Relaxed structures: In5AsSb4

Films of In5AsSb4 with (100) faces were cut to different thicknesses. Each has the bulk's composition, and bare surfaces. Indices refer to the conventional cell of the ordered crystal (I-4). On the cubic axes of the simpler crystal in which As and Sb aren't told apart, (100) is of the type {310}. The in-plane lattice was held at the bulk's, and all atoms relaxed.

In5AsSb4 (I-4), relaxed in r2SCAN+D4:
{"group": "I-4", "cell": {"a": 10.18, "c": 6.441}, "sites": [["As", "2a", 0, 0, 0], ["In", "2c", 0, 0.5, 0.25], ["In", "8g", 0.0955, 0.808, 0.7648], ["Sb", "8g", 0.1003, 0.2963, 0.5]]}

The (100) surface of In5AsSb4 (I-4), 5.1 Å film, relaxed in r2SCAN:
10
Lattice="10.2186 0 0 0 6.4708 0 0 0 17.1406" pbc="T T F"
Sb 9.6 2.799 6.375
Sb 1.278 0.519 6.862
In 3.148 4.486 6.922
In 7.586 1.974 8.186
As 5.109 3.154 8.57
In 0 4.791 8.57
In 2.633 1.974 8.955
In 7.07 4.486 10.219
Sb 8.94 0.519 10.279
Sb 0.619 2.799 10.765

The (100) surface of In5AsSb4 (I-4), 5.1 Å film, relaxed in PBEsol:
10
Lattice="10.1648 0 0 0 6.4372 0 0 0 17.1406" pbc="T T F"
Sb 9.677 2.787 6.352
In 2.827 4.31 6.923
Sb 1.322 0.549 6.987
In 7.499 2.022 8.059
As 5.082 3.244 8.57
In 0 4.777 8.57
In 2.666 2.022 9.081
Sb 8.843 0.549 10.154
In 7.338 4.31 10.218
Sb 0.488 2.787 10.789

The (100) surface of In5AsSb4 (I-4), 5.1 Å film, relaxed in r2SCAN+D4:
10
Lattice="10.1808 0 0 0 6.4386 0 0 0 17.1406" pbc="T T F"
Sb 9.577 2.788 6.379
In 3.197 4.323 6.638
Sb 1.329 0.572 6.864
In 7.515 1.982 8.151
As 5.09 3.204 8.57
In 0 4.83 8.57
In 2.666 1.982 8.989
Sb 8.852 0.572 10.277
In 6.984 4.323 10.503
Sb 0.604 2.788 10.762

The (100) surface of In5AsSb4 (I-4), 10.2 Å film, relaxed in r2SCAN:
20
Lattice="10.2186 0 0 0 6.4708 0 0 0 22.223" pbc="T T F"
Sb 9.781 2.52 6.623
Sb 1.55 0.453 7.18
In 4.982 5.832 7.5
In 7.467 1.925 8.141
In 0.119 4.73 8.44
As 5.138 3.171 8.532
In 3.033 1.604 9.363
Sb 8.053 6.034 9.594
Sb 1.114 3.229 10.696
In 5.921 4.475 10.755
In 9.407 1.239 11.468
Sb 3.996 6.465 11.527
Sb 7.275 2.798 12.629
In 2.076 4.839 12.86
As 10.19 6.406 13.691
In 4.991 1.494 13.783
In 7.861 5.16 14.082
In 0.127 2.596 14.723
Sb 3.56 3.689 15.043
Sb 5.547 5.756 15.6

The (100) surface of In5AsSb4 (I-4), 10.2 Å film, relaxed in PBEsol:
20
Lattice="10.1648 0 0 0 6.4372 0 0 0 22.223" pbc="T T F"
Sb 9.731 2.469 6.672
Sb 1.556 0.448 7.214
In 4.953 5.956 7.829
In 7.441 1.916 8.219
In 0.134 4.69 8.436
As 5.106 3.164 8.522
In 3.007 1.627 9.388
Sb 7.994 5.931 9.588
Sb 1.076 3.215 10.711
In 5.881 4.38 10.794
In 9.366 1.161 11.429
Sb 4.006 6.433 11.512
Sb 7.253 2.712 12.635
In 2.075 4.846 12.835
As 10.141 6.383 13.701
In 4.949 1.471 13.787
In 7.806 5.135 14.004
In 0.13 2.738 14.394
Sb 3.526 3.667 15.009
Sb 5.516 5.687 15.551

The (100) surface of In5AsSb4 (I-4), 10.2 Å film, relaxed in r2SCAN+D4:
20
Lattice="10.1808 0 0 0 6.4386 0 0 0 22.223" pbc="T T F"
Sb 9.75 2.509 6.623
Sb 1.554 0.444 7.185
In 4.971 5.795 7.444
In 7.444 1.918 8.145
In 0.119 4.705 8.447
As 5.116 3.159 8.53
In 3.021 1.599 9.366
Sb 8.024 6.003 9.603
Sb 1.111 3.218 10.698
In 5.893 4.452 10.753
In 9.379 1.233 11.47
Sb 3.979 6.437 11.525
Sb 7.247 2.784 12.62
In 2.069 4.818 12.857
As 10.155 6.379 13.693
In 4.971 1.486 13.776
In 7.828 5.137 14.078
In 0.119 2.576 14.779
Sb 3.536 3.663 15.038
Sb 5.521 5.728 15.6

The (100) surface of In5AsSb4 (I-4), 15.2 Å film, relaxed in r2SCAN:
30
Lattice="10.2186 0 0 0 6.4708 0 0 0 27.3054" pbc="T T F"
Sb 9.807 2.713 6.617
In 2.791 4.172 6.563
Sb 1.556 0.632 7.27
In 7.447 2.091 8.105
As 5.085 3.289 8.364
In 0.045 4.909 8.542
In 3.143 1.714 9.45
Sb 8.08 6.317 9.671
In 5.916 4.653 10.492
Sb 1.12 3.338 10.672
Sb 4.042 0.017 11.552
In 9.299 1.569 11.629
Sb 7.18 3.222 12.59
In 1.967 5.003 12.775
As 0 0.088 13.653
In 5.109 1.608 13.653
In 8.252 5.003 14.53
Sb 3.039 3.222 14.716
In 0.919 1.569 15.677
Sb 6.177 0.017 15.753
Sb 9.099 3.338 16.634
In 4.303 4.653 16.813
Sb 2.139 6.317 17.634
In 7.076 1.714 17.856
In 10.173 4.909 18.763
As 5.134 3.289 18.941
In 2.772 2.091 19.201
Sb 8.663 0.632 20.035
Sb 0.412 2.713 20.689
In 7.428 4.172 20.742

The (100) surface of In5AsSb4 (I-4), 15.2 Å film, relaxed in PBEsol:
30
Lattice="10.1648 0 0 0 6.4372 0 0 0 27.3054" pbc="T T F"
Sb 9.765 2.706 6.674
In 2.653 4.106 6.815
Sb 1.54 0.626 7.3
In 7.431 2.1 8.176
As 5.061 3.273 8.371
In 0.02 4.894 8.598
In 3.142 1.697 9.462
Sb 8.019 6.282 9.722
In 5.864 4.607 10.51
Sb 1.13 3.316 10.686
Sb 4.024 0.021 11.565
In 9.252 1.571 11.635
Sb 7.146 3.213 12.6
In 1.955 4.989 12.78
As 0 0.101 13.653
In 5.082 1.607 13.653
In 8.21 4.989 14.525
Sb 3.019 3.213 14.706
Sb 6.14 0.021 15.74
In 0.913 1.571 15.671
Sb 9.035 3.316 16.619
In 4.3 4.607 16.796
Sb 2.146 6.282 17.583
In 7.023 1.697 17.843
In 10.145 4.894 18.707
As 5.104 3.273 18.934
In 2.734 2.1 19.129
Sb 8.624 0.626 20.005
In 7.512 4.106 20.49
Sb 0.399 2.706 20.631

The (100) surface of In5AsSb4 (I-4), 15.2 Å film, relaxed in r2SCAN+D4:
30
Lattice="10.1808 0 0 0 6.4386 0 0 0 27.3054" pbc="T T F"
In 2.838 4.165 6.498
Sb 9.769 2.695 6.623
Sb 1.555 0.624 7.289
In 7.418 2.078 8.114
As 5.062 3.278 8.373
In 0.047 4.879 8.55
In 3.13 1.706 9.461
Sb 8.048 6.281 9.682
In 5.889 4.627 10.504
Sb 1.117 3.325 10.68
Sb 4.024 0.018 11.559
In 9.268 1.56 11.628
Sb 7.154 3.203 12.591
In 1.958 4.979 12.783
As 0 0.093 13.653
In 5.09 1.598 13.653
In 8.223 4.979 14.522
Sb 3.027 3.203 14.714
Sb 6.157 0.018 15.746
In 0.913 1.56 15.677
Sb 9.064 3.325 16.625
In 4.292 4.627 16.802
Sb 2.132 6.281 17.624
In 7.051 1.706 17.845
In 10.134 4.879 18.756
As 5.119 3.278 18.933
In 2.763 2.078 19.192
Sb 8.625 0.624 20.016
Sb 0.411 2.695 20.682
In 7.343 4.165 20.808

The (100) surface of In5AsSb4 (I-4), 20.3 Å film, relaxed in r2SCAN:
40
Lattice="10.2186 0 0 0 6.4708 0 0 0 32.3877" pbc="T T F"
Sb 9.801 2.706 6.591
In 2.801 4.173 6.568
Sb 1.548 0.62 7.246
In 7.449 2.093 8.089
As 5.093 3.298 8.371
In 0.036 4.895 8.524
In 3.145 1.706 9.416
Sb 8.078 6.317 9.653
In 5.926 4.66 10.505
Sb 1.114 3.311 10.644
Sb 4.025 0.02 11.529
In 9.299 1.543 11.628
Sb 7.21 3.23 12.597
In 1.95 4.989 12.734
As 10.199 0.042 13.649
In 5.122 1.622 13.604
In 8.243 4.966 14.613
Sb 3.053 3.24 14.673
In 0.977 1.548 15.602
Sb 6.122 0.024 15.714
Sb 9.206 3.259 16.674
In 4.132 4.783 16.786
Sb 2.057 0.005 17.715
In 7.085 1.731 17.775
As 5.129 3.277 18.738
In 10.206 4.857 18.784
In 3.16 1.753 19.654
Sb 8.118 6.465 19.791
In 6.029 4.778 20.76
Sb 1.085 3.255 20.859
Sb 3.995 0.076 21.744
In 9.402 1.424 21.882
Sb 7.25 3.082 22.735
In 1.964 4.941 22.972
In 5.073 1.66 23.863
As 0.016 0.062 24.017
In 7.879 5.328 24.299
Sb 3.561 3.855 25.142
In 2.308 0.938 25.82
Sb 5.527 5.942 25.796

The (100) surface of In5AsSb4 (I-4), 20.3 Å film, relaxed in PBEsol:
40
Lattice="10.1648 0 0 0 6.4372 0 0 0 32.3877" pbc="T T F"
Sb 9.793 2.698 6.658
In 2.689 4.1 6.834
Sb 1.562 0.61 7.289
In 7.464 2.106 8.169
As 5.099 3.283 8.395
In 0.038 4.879 8.593
In 3.176 1.683 9.441
Sb 8.042 6.284 9.712
In 5.899 4.619 10.539
Sb 1.151 3.283 10.667
Sb 4.022 0.02 11.56
In 9.278 1.544 11.646
Sb 7.2 3.22 12.617
In 1.949 4.967 12.753
In 5.118 1.621 13.615
As 10.154 0.047 13.664
In 8.201 4.955 14.625
Sb 3.05 3.223 14.675
In 0.983 1.545 15.604
Sb 6.085 0.028 15.723
Sb 9.162 3.247 16.665
In 4.099 4.764 16.783
Sb 2.033 0.005 17.713
In 7.046 1.737 17.763
As 5.093 3.266 18.724
In 10.129 4.839 18.773
In 3.133 1.748 19.634
Sb 8.047 0.002 19.771
In 5.969 4.762 20.741
Sb 1.06 3.239 20.828
Sb 3.931 0.065 21.721
In 9.349 1.401 21.848
Sb 7.205 3.065 22.676
In 1.907 4.902 22.947
In 5.045 1.66 23.795
As 10.148 0.065 23.993
In 7.784 5.325 24.218
Sb 3.521 3.828 25.098
In 2.393 0.881 25.553
Sb 5.454 5.917 25.729

The (100) surface of In5AsSb4 (I-4), 20.3 Å film, relaxed in r2SCAN+D4:
40
Lattice="10.1808 0 0 0 6.4386 0 0 0 32.3877" pbc="T T F"
In 2.842 4.165 6.505
Sb 9.761 2.688 6.605
Sb 1.544 0.612 7.272
In 7.415 2.082 8.105
As 5.067 3.289 8.386
In 0.034 4.866 8.54
In 3.131 1.698 9.434
Sb 8.042 6.282 9.669
In 5.895 4.635 10.525
Sb 1.108 3.296 10.659
Sb 4.004 0.022 11.544
In 9.264 1.533 11.635
Sb 7.183 3.212 12.605
In 1.936 4.965 12.747
In 5.102 1.612 13.612
As 10.155 0.044 13.656
In 8.208 4.941 14.616
Sb 3.041 3.225 14.678
In 0.973 1.539 15.602
Sb 6.098 0.024 15.717
Sb 9.173 3.244 16.671
In 4.117 4.758 16.786
Sb 2.049 0.005 17.71
In 7.063 1.722 17.772
As 5.116 3.263 18.732
In 10.169 4.832 18.776
In 3.154 1.745 19.64
Sb 8.088 6.431 19.782
Sb 1.087 3.241 20.844
In 6.007 4.753 20.753
Sb 3.982 0.077 21.728
In 9.376 1.415 21.863
Sb 7.229 3.062 22.718
In 1.96 4.917 22.954
In 5.056 1.647 23.848
As 0.023 0.069 24.001
In 7.856 5.301 24.283
Sb 3.546 3.831 25.115
Sb 5.511 5.907 25.782
In 2.248 0.946 25.882
